Relaxed structures: Ba3Sr

In Ba3Sr, every Sr atom was replaced by Ca, Y or La. Each began in the structure of Ba3Sr, and the atoms and the lattice relaxed within its symmetry.

Ba3Sr (P-6m2), relaxed in PBEsol (our DFT code):
{"group": "P-6m2", "cell": {"a": 4.294, "c": 14.141}, "sites": [["Ba", "1a", 0, 0, 0], ["Ba", "2h", "1/3", "2/3", 0.2521], ["Sr", "1b", 0, 0, 0.5]]}

Ba3Sr (P-6m2), relaxed in LDA (VASP):
{"group": "P-6m2", "cell": {"a": 4.182, "c": 13.713}, "sites": [["Ba", "1a", 0, 0, 0], ["Ba", "2h", "1/3", "2/3", 0.2511], ["Sr", "1b", 0, 0, 0.5]]}

Ba3Sr (P-6m2), relaxed in vdW-DF3-opt1 (Quantum ESPRESSO):
{"group": "P-6m2", "cell": {"a": 4.26, "c": 14.018}, "sites": [["Ba", "1a", 0, 0, 0], ["Ba", "2h", "1/3", "2/3", 0.2519], ["Sr", "1b", 0, 0, 0.5]]}

Ba3Sr (P-6m2), relaxed in HISS (our DFT code):
{"group": "P-6m2", "cell": {"a": 4.531, "c": 14.92}, "sites": [["Ba", "1a", 0, 0, 0], ["Ba", "2h", "1/3", "2/3", 0.254], ["Sr", "1b", 0, 0, 0.5]]}

Ba3Ca (P-6m2), relaxed in PBEsol (our DFT code):
{"group": "P-6m2", "cell": {"a": 4.207, "c": 13.833}, "sites": [["Ba", "1a", 0, 0, 0], ["Ba", "2h", "1/3", "2/3", 0.2583], ["Ca", "1b", 0, 0, 0.5]]}

Ba3Ca (P-6m2), relaxed in LDA (VASP):
{"group": "P-6m2", "cell": {"a": 4.095, "c": 13.425}, "sites": [["Ba", "1a", 0, 0, 0], ["Ba", "2h", "1/3", "2/3", 0.2573], ["Ca", "1b", 0, 0, 0.5]]}

Ba3Ca (P-6m2), relaxed in vdW-DF3-opt1 (Quantum ESPRESSO):
{"group": "P-6m2", "cell": {"a": 4.176, "c": 13.716}, "sites": [["Ba", "1a", 0, 0, 0], ["Ba", "2h", "1/3", "2/3", 0.2582], ["Ca", "1b", 0, 0, 0.5]]}

Ba3Ca (P-6m2), relaxed in HSE06 (our DFT code):
{"group": "P-6m2", "cell": {"a": 4.426, "c": 14.5}, "sites": [["Ba", "1a", 0, 0, 0], ["Ba", "2h", "1/3", "2/3", 0.261], ["Ca", "1b", 0, 0, 0.5]]}

Ba3Ca (P-6m2), relaxed in HISS (our DFT code):
{"group": "P-6m2", "cell": {"a": 4.454, "c": 14.578}, "sites": [["Ba", "1a", 0, 0, 0], ["Ba", "2h", "1/3", "2/3", 0.2607], ["Ca", "1b", 0, 0, 0.5]]}

Ba3Y (P-6m2), relaxed in PBEsol (our DFT code):
{"group": "P-6m2", "cell": {"a": 4.044, "c": 13.207}, "sites": [["Ba", "1a", 0, 0, 0], ["Ba", "2h", "1/3", "2/3", 0.272], ["Y", "1b", 0, 0, 0.5]]}

Ba3Y (P-6m2), relaxed in LDA (VASP):
{"group": "P-6m2", "cell": {"a": 3.954, "c": 12.851}, "sites": [["Ba", "1a", 0, 0, 0], ["Ba", "2h", "1/3", "2/3", 0.2722], ["Y", "1b", 0, 0, 0.5]]}

Ba3Y (P-6m2), relaxed in vdW-DF3-opt1 (Quantum ESPRESSO):
{"group": "P-6m2", "cell": {"a": 4.029, "c": 13.131}, "sites": [["Ba", "1a", 0, 0, 0], ["Ba", "2h", "1/3", "2/3", 0.2716], ["Y", "1b", 0, 0, 0.5]]}

Ba3Y (P-6m2), relaxed in r2SCAN (our DFT code):
{"group": "P-6m2", "cell": {"a": 4.165, "c": 13.833}, "sites": [["Ba", "1a", 0, 0, 0], ["Ba", "2h", "1/3", "2/3", 0.2724], ["Y", "1b", 0, 0, 0.5]]}

Ba3Y (P-6m2), relaxed in HSE06 (our DFT code):
{"group": "P-6m2", "cell": {"a": 4.194, "c": 14.008}, "sites": [["Ba", "1a", 0, 0, 0], ["Ba", "2h", "1/3", "2/3", 0.2712], ["Y", "1b", 0, 0, 0.5]]}

Ba3Y (P-6m2), relaxed in HISS (our DFT code):
{"group": "P-6m2", "cell": {"a": 4.207, "c": 14.138}, "sites": [["Ba", "1a", 0, 0, 0], ["Ba", "2h", "1/3", "2/3", 0.2699], ["Y", "1b", 0, 0, 0.5]]}

Ba3La (P-6m2), relaxed in LDA (VASP):
{"group": "P-6m2", "cell": {"a": 4.03, "c": 12.991}, "sites": [["Ba", "1a", 0, 0, 0], ["Ba", "2h", "1/3", "2/3", 0.2701], ["La", "1b", 0, 0, 0.5]]}

Ba3La (P-6m2), relaxed in vdW-DF3-opt1 (Quantum ESPRESSO):
{"group": "P-6m2", "cell": {"a": 4.106, "c": 13.33}, "sites": [["Ba", "1a", 0, 0, 0], ["Ba", "2h", "1/3", "2/3", 0.2689], ["La", "1b", 0, 0, 0.5]]}

Ba3La (P-6m2), relaxed in r2SCAN (our DFT code):
{"group": "P-6m2", "cell": {"a": 4.265, "c": 13.928}, "sites": [["Ba", "1a", 0, 0, 0], ["Ba", "2h", "1/3", "2/3", 0.2717], ["La", "1b", 0, 0, 0.5]]}

Ba3La (P-6m2), relaxed in HSE06 (our DFT code):
{"group": "P-6m2", "cell": {"a": 4.29, "c": 14.146}, "sites": [["Ba", "1a", 0, 0, 0], ["Ba", "2h", "1/3", "2/3", 0.2694], ["La", "1b", 0, 0, 0.5]]}

Ba3La (P-6m2), relaxed in HISS (our DFT code):
{"group": "P-6m2", "cell": {"a": 4.309, "c": 14.259}, "sites": [["Ba", "1a", 0, 0, 0], ["Ba", "2h", "1/3", "2/3", 0.2683], ["La", "1b", 0, 0, 0.5]]}

Ba3La (P-6m2), held on the lattice of Ba3Sr, relaxed in PBEsol (our DFT code):
{"group": "P-6m2", "cell": {"a": 4.294, "c": 14.141}, "sites": [["Ba", "1a", 0, 0, 0], ["Ba", "2h", "1/3", "2/3", 0.2733], ["La", "1b", 0, 0, 0.5]]}

Ba3La (P-6m2), held on the lattice of Ba3Sr, relaxed in LDA (VASP):
{"group": "P-6m2", "cell": {"a": 4.182, "c": 13.712}, "sites": [["Ba", "1a", 0, 0, 0], ["Ba", "2h", "1/3", "2/3", 0.2735], ["La", "1b", 0, 0, 0.5]]}

Ba3La (P-6m2), held on the lattice of Ba3Sr, relaxed in vdW-DF3-opt1 (Quantum ESPRESSO):
{"group": "P-6m2", "cell": {"a": 4.26, "c": 14.017}, "sites": [["Ba", "1a", 0, 0, 0], ["Ba", "2h", "1/3", "2/3", 0.2725], ["La", "1b", 0, 0, 0.5]]}

Ba3La (P-6m2), held on the lattice of Ba3Sr, relaxed in r2SCAN (our DFT code):
{"group": "P-6m2", "cell": {"a": 4.455, "c": 14.8}, "sites": [["Ba", "1a", 0, 0, 0], ["Ba", "2h", "1/3", "2/3", 0.2756], ["La", "1b", 0, 0, 0.5]]}

Ba3La (P-6m2), held on the lattice of Ba3Sr, relaxed in HSE06 (our DFT code):
{"group": "P-6m2", "cell": {"a": 4.505, "c": 14.856}, "sites": [["Ba", "1a", 0, 0, 0], ["Ba", "2h", "1/3", "2/3", 0.2748], ["La", "1b", 0, 0, 0.5]]}

Ba3La (P-6m2), held on the lattice of Ba3Sr, relaxed in HISS (our DFT code):
{"group": "P-6m2", "cell": {"a": 4.531, "c": 14.921}, "sites": [["Ba", "1a", 0, 0, 0], ["Ba", "2h", "1/3", "2/3", 0.2737], ["La", "1b", 0, 0, 0.5]]}
